Relaxed structures: In4NP2Sb

Shear strain was applied to In4NP2Sb between [001] and [100]. The strain is the decrease of the right angle between them, in hundredths of a radian. Indices refer to the conventional cell of the ordered crystal (P-4m2). Only the atoms relaxed in the strained cells.

In4NP2Sb (P-4m2), relaxed in PBEsol (SIESTA):
{"group": "P-4m2", "cell": {"a": 4.161, "c": 11.514}, "sites": [["In", "2g", 0, 0.5, 0.0857], ["In", "2g", 0, 0.5, 0.6578], ["N", "1a", 0, 0, 0], ["P", "2f", 0.5, 0.5, 0.2144], ["Sb", "1d", 0, 0, 0.5]]}

In4NP2Sb (P-4m2), +2.25% shear strain between [001] and [100], relaxed in r2SCAN (VASP):
{"group": "Pm", "cell": {"a": 4.154, "b": 4.154, "c": 11.469, "beta": 91.29}, "sites": [["In", "1a", 0.4969, 0, 0.658], ["In", "1a", 0.5055, 0, 0.0853], ["In", "1b", 0.0096, 0.5, 0.3421], ["In", "1b", 0.9996, 0.5, 0.9147], ["N", "1a", 0.0007, 0, 0], ["P", "1b", 0.4941, 0.5, 0.7862], ["P", "1b", 0.5028, 0.5, 0.2138], ["Sb", "1a", 0.9908, 0, 0.4999]]}

In4NP2Sb (P-4m2), +2.25% shear strain between [001] and [100], relaxed in PBE (VASP):
{"group": "Pm", "cell": {"a": 4.183, "b": 4.183, "c": 11.671, "beta": 91.29}, "sites": [["In", "1a", 0.4965, 0, 0.6581], ["In", "1a", 0.5052, 0, 0.0862], ["In", "1b", 0.0101, 0.5, 0.342], ["In", "1b", 0.9995, 0.5, 0.9138], ["N", "1a", 0.0008, 0, 0], ["P", "1b", 0.494, 0.5, 0.7854], ["P", "1b", 0.5035, 0.5, 0.2146], ["Sb", "1a", 0.9906, 0, 0.4999]]}

In4NP2Sb (P-4m2), +2.25% shear strain between [001] and [100], relaxed in PBEsol (SIESTA):
{"group": "Pm", "cell": {"a": 4.16, "b": 4.16, "c": 11.517, "beta": 91.29}, "sites": [["In", "1a", 0.4952, 0, 0.6578], ["In", "1a", 0.5054, 0, 0.0858], ["In", "1b", 0.0115, 0.5, 0.3423], ["In", "1b", 0.9997, 0.5, 0.9143], ["N", "1a", 0.0008, 0, 0], ["P", "1b", 0.4939, 0.5, 0.7856], ["P", "1b", 0.5045, 0.5, 0.2144], ["Sb", "1a", 0.989, 0, 0.4998]]}

In4NP2Sb (P-4m2), +4.5% shear strain between [001] and [100], relaxed in r2SCAN (VASP):
{"group": "Pm", "cell": {"a": 4.155, "b": 4.154, "c": 11.471, "beta": 92.58}, "sites": [["In", "1a", 0.4935, 0, 0.658], ["In", "1a", 0.511, 0, 0.0854], ["In", "1b", 0.0194, 0.5, 0.3423], ["In", "1b", 0.9992, 0.5, 0.9149], ["N", "1a", 0.0014, 0, 0], ["P", "1b", 0.4882, 0.5, 0.7862], ["P", "1b", 0.5059, 0.5, 0.2138], ["Sb", "1a", 0.9814, 0, 0.4994]]}

In4NP2Sb (P-4m2), +4.5% shear strain between [001] and [100], relaxed in PBE (VASP):
{"group": "Pm", "cell": {"a": 4.184, "b": 4.183, "c": 11.673, "beta": 92.58}, "sites": [["In", "1a", 0.4915, 0, 0.6581], ["In", "1a", 0.5107, 0, 0.0863], ["In", "1b", 0.0214, 0.5, 0.3422], ["In", "1b", 0.9989, 0.5, 0.914], ["N", "1a", 0.0017, 0, 0], ["P", "1b", 0.4879, 0.5, 0.7854], ["P", "1b", 0.5079, 0.5, 0.2146], ["Sb", "1a", 0.98, 0, 0.4993]]}

In4NP2Sb (P-4m2), +4.5% shear strain between [001] and [100], relaxed in PBEsol (SIESTA):
{"group": "Pm", "cell": {"a": 4.161, "b": 4.16, "c": 11.52, "beta": 92.58}, "sites": [["In", "1a", 0.4905, 0, 0.6578], ["In", "1a", 0.5112, 0, 0.0858], ["In", "1b", 0.0227, 0.5, 0.3425], ["In", "1b", 0.9994, 0.5, 0.9145], ["N", "1a", 0.0017, 0, 0.0001], ["P", "1b", 0.4878, 0.5, 0.7856], ["P", "1b", 0.5087, 0.5, 0.2144], ["Sb", "1a", 0.978, 0, 0.4993]]}

In4NP2Sb (P-4m2), +6.75% shear strain between [001] and [100], relaxed in r2SCAN (VASP):
{"group": "Pm", "cell": {"a": 4.156, "b": 4.154, "c": 11.475, "beta": 93.87}, "sites": [["In", "1a", 0.4905, 0, 0.6581], ["In", "1a", 0.5165, 0, 0.0855], ["In", "1b", 0.0289, 0.5, 0.3427], ["In", "1b", 0.9988, 0.5, 0.9151], ["N", "1a", 0.002, 0, 0.0001], ["P", "1b", 0.4823, 0.5, 0.7861], ["P", "1b", 0.5087, 0.5, 0.2137], ["Sb", "1a", 0.9723, 0, 0.4987]]}

In4NP2Sb (P-4m2), +6.75% shear strain between [001] and [100], relaxed in PBE (VASP):
{"group": "Pm", "cell": {"a": 4.185, "b": 4.183, "c": 11.677, "beta": 93.87}, "sites": [["In", "1a", 0.4862, 0, 0.6583], ["In", "1a", 0.5165, 0, 0.0863], ["In", "1b", 0.0327, 0.5, 0.3425], ["In", "1b", 0.9985, 0.5, 0.9144], ["N", "1a", 0.0029, 0, 0.0001], ["P", "1b", 0.4818, 0.5, 0.7854], ["P", "1b", 0.5124, 0.5, 0.2145], ["Sb", "1a", 0.969, 0, 0.4985]]}

In4NP2Sb (P-4m2), +6.75% shear strain between [001] and [100], relaxed in PBEsol (SIESTA):
{"group": "Pm", "cell": {"a": 4.162, "b": 4.16, "c": 11.523, "beta": 93.87}, "sites": [["In", "1a", 0.4851, 0, 0.6579], ["In", "1a", 0.5168, 0, 0.0858], ["In", "1b", 0.0347, 0.5, 0.3429], ["In", "1b", 0.999, 0.5, 0.9148], ["N", "1a", 0.0026, 0, 0.0001], ["P", "1b", 0.4815, 0.5, 0.7856], ["P", "1b", 0.5136, 0.5, 0.2144], ["Sb", "1a", 0.9667, 0, 0.4984]]}
